Crystal record: Eu2Rh3Sn5 (Cmc21)

The starting structure is that of Y2Rh3Sn5 (Cmc21), with Y replaced by Eu.

VASP relaxed the atoms and the lattice in PBE+U, with PBE PAW potentials (Rh_pv, Sn_d, Eu), a 520 eV cutoff, Gaussian smearing of 0.1 eV, U = 6 eV on Eu f and 6×4×6 k-points along the computed cell's own vectors. The spins are collinear and spin–orbit coupling is left out, so no moment has an orbital part. An atom's moment is the part within a sphere round it, so the atoms' moments needn't add up to the cell's. In a test, a search of spin orders like the one below ended with antiparallel spins for three in four known antiferromagnets, and with parallel ones for seven in eight ferromagnets.

Computing times, on virtual CPUs of a shared server
Method | k-points | Work | Runs | Total CPU time
PBE+U (VASP) | 6×4×6 | 1 cell of 20 atoms, relaxed | 5 | 130 h
A total includes any relaxation, mostly from another method's geometry, and further runs for band edges, spin states, other properties or references, whose cells and meshes can differ.

The PBE+U formation energy is against the pure elements, each relaxed by the same method, and has no fitted corrections. In a test on known compounds, such values lay typically 0.05 eV per atom from measured enthalpies, and over 0.18 in one case of ten. It doesn't show whether the crystal is stable against other compounds.

The crystal is orthorhombic, Cmc21 (No. 36), with a = 4.561 Å, b = 27.075 Å, c = 7.300 Å. These and the sites are of the conventional cell, and the computed one has 20 atoms.

Element | Site | Position | Spin moment in PBE+U (μB)
Rh | 4a | 0, 0.3935, 0.0205 | −0.02
Rh | 4a | 0, 0.2234, 0.2325 | −0.02
Rh | 4a | 0, 0.0519, 0.9818 | −0.03
Sn | 4a | 0, 0.7056, 0.4441 | 0.00
Sn | 4a | 0, 0.4027, 0.3957 | 0.01
Sn | 4a | 0, 0.0502, 0.5982 | 0.00
Sn | 4a | 0, 0.7105, 0.0243 | 0.00
Sn | 4a | 0, 0.1233, 0.2643 | 0.00
Eu | 4a | 0, 0.5223, 0.2664 | 6.72
Eu | 4a | 0, 0.1739, 0.7404 | 6.72

Property | Method and value
Net spin moment of the 20-atom cell | PBE+U gives 28.39 μB
Formation energy | PBE+U gives −0.576 eV/atom
Volume | PBE+U gives 22.54 Å³ per atom

In PBE+U the state given has parallel spins, and no gap or one of under 0.1 eV. Its spins started with sizes of 7 μB on Eu. The crystal was first relaxed from a start with parallel spins, and two other patterns of signs were then tried at that geometry. The first state is the one given. The nearest other had antiparallel spins that don't cancel, with a net moment of 14.27 μB for this cell, and lay 1 meV per atom of Eu above it. So small a difference leaves the true order open. The relaxation kept the symmetry of the atoms and their starting spins. Any distortions of under 0.02 Å were then averaged out.